Magnetic moments of GdNi9Ge2 (I41/amd)

The starting structure is that of EuNi9Si2 (I41/amd), with Eu replaced by Gd, and Si replaced by Ge.

VASP relaxed the atoms and the lattice in PBE+U, with PBE PAW potentials (Ni_pv, Ge_d, Gd), a 520 eV cutoff, Gaussian smearing of 0.1 eV, U = 6 eV on Gd f and 5×5×5 k-points along the computed cell's own vectors. The spins are collinear and spin–orbit coupling is left out, so no moment has an orbital part. An atom's moment is the part within a sphere round it, so the atoms' moments needn't add up to the cell's. In a test, a search of spin orders like the one below ended with antiparallel spins for three in four known antiferromagnets, and with parallel ones for seven in eight ferromagnets.

Computing times, on virtual CPUs of a shared server
Method | k-points | Work | Runs | Total CPU time
PBE+U (VASP) | 5×5×5 | 1 cell of 24 atoms, relaxed | 4 | 23 h
A total includes any relaxation, mostly from another method's geometry, and further runs for band edges, spin states, other properties or references, whose cells and meshes can differ.

The PBE+U formation energy is against the pure elements, each relaxed by the same method, and has no fitted corrections. In a test on known compounds, such values lay typically 0.05 eV per atom from measured enthalpies, and over 0.18 in one case of ten. It doesn't show whether the crystal is stable against other compounds.

Property | Method and value
Net spin moment of the 24-atom cell | PBE+U gives 13.98 μB
Formation energy | PBE+U gives −0.330 eV/atom
Volume | PBE+U gives 12.79 Å³ per atom

In PBE+U the state given has parallel spins, and no gap or one of under 0.1 eV. Its spins started with sizes of 1.5 μB on Ni and 7 μB on Gd. The crystal was first relaxed from a start with the spin of Gd opposed to those of the 3d metals, and two other patterns of signs were then tried at that geometry. The first state is the one given. The nearest other had antiparallel spins that cancel, and lay within 1 meV per atom of Gd of it, above or below. So small a difference leaves the true order open. The relaxation kept the symmetry of the atoms and their starting spins. Any distortions of under 0.02 Å were then averaged out.

The crystal is tetragonal, I41/amd (No. 141, origin choice 1), with a = 9.897 Å, c = 6.270 Å. These and the sites are of the conventional cell, and the computed one has 24 atoms.

Element | Site | Position | Spin moment in PBE+U (μB)
Ni | 4a | 0, 0, 0 | −0.01
Ni | 32i | 0.2059, 0.1239, 0.1927 | −0.03
Ge | 8c | 0, 1/4, 0.1250 | 0.00
Gd | 4b | 0, 0, 1/2 | 6.90